Computed properties of PbSnSSe (P2/m)

The starting structure is that of PbS (Fm-3m), with 1/2 of the S replaced by Se and 1/2 of the Pb replaced by Sn in one ordered arrangement.

Method
Our DFT code relaxed the cell in r2SCAN, with our DFT code's soft PAW datasets, plane waves to 500 eV, Gaussian smearing of 0.02 eV. A copy was also relaxed with PBEsol (our DFT code), the machine-learned potential PET-OMat-S and the hybrid HSE06 (our DFT code).

Computing times, on virtual CPUs of a shared AMD EPYC server
Method | k-points | One run
r2SCAN (our DFT code) | 4×6×4 | 54 s on 1 CPU
r2SCAN (VASP) | 4×6×4 | not given
PBEsol (our DFT code) | 4×6×4 | 36 s on 1 CPU
r2SCAN+rVV10 (our DFT code) | 4×6×4 | 51 s on 2 CPUs
HSE06 (our DFT code) | 2×4×2 | 61 s on 1 CPU
PET-OMat-S | n/a | under 1 s on 1 CPU
One run is the wall time to compute the 8-atom cell from scratch, at fixed geometry with those k-points, plus any analysis of its bands, orbitals and charges, which differs between methods. Semilocal runs correct the energies, forces and stresses of HSE06 (our DFT code) for a coarse k-mesh, and a single run's time leaves them out.

The formation energy's elemental references include the S8 molecule.

Structure
The crystal is monoclinic (P2/m). Its primitive cell in fractional coordinates:
a, b, c = 7.349, 4.242, 7.351 Å; α, β, γ = 90°, 109.47°, 90°
S 0.2524 0.5 0.2583
S 0.7476 0.5 0.7417
Se 0.247 0 0.7418
Se 0.753 0 0.2582
Sn 0 0.5 0.5
Sn 0.5 0 0.5
Pb 0 0 0
Pb 0.5 0.5 0

Properties
Property | r2SCAN | PBEsol | PET-OMat-S | HSE06
Formation energy (eV/atom) | −0.530 | −0.490 | −0.479 | −0.463
Volume per atom (Å³) | 27.00 | 25.99 | 27.52 | 27.12
Bulk modulus (GPa) | n/a | 57 | 46 | n/a
Shear modulus (GPa) | n/a | 32 | 24 | n/a
Debye temperature from elasticity (K) | n/a | 240 | 209 | n/a
Highest TO phonon at Γ (cm⁻¹) | 204 | 204 | 195 | n/a

It has no band gap in r2SCAN. GAM typically makes a semiconductor's gap 0.7 eV too narrow. GAM in the program VASP disagrees on the band gap, giving 0.34 eV.

Stability
The polar vibrations of monochalcogenides of Ge, Sn or Pb are sensitive to the pseudopotential, the basis and, with a narrow gap or none, the k-mesh. Under one functional, two programs can differ on them by tens of cm⁻¹, and even on whether the cell is stable, so a difference between methods needn't come from the functional. At 0 K, r2SCAN finds it unstable, with imaginary vibration at the zone centre (down to 86i cm⁻¹), though local-orbital LDA in the program SIESTA finds no imaginary vibration at the zone centre.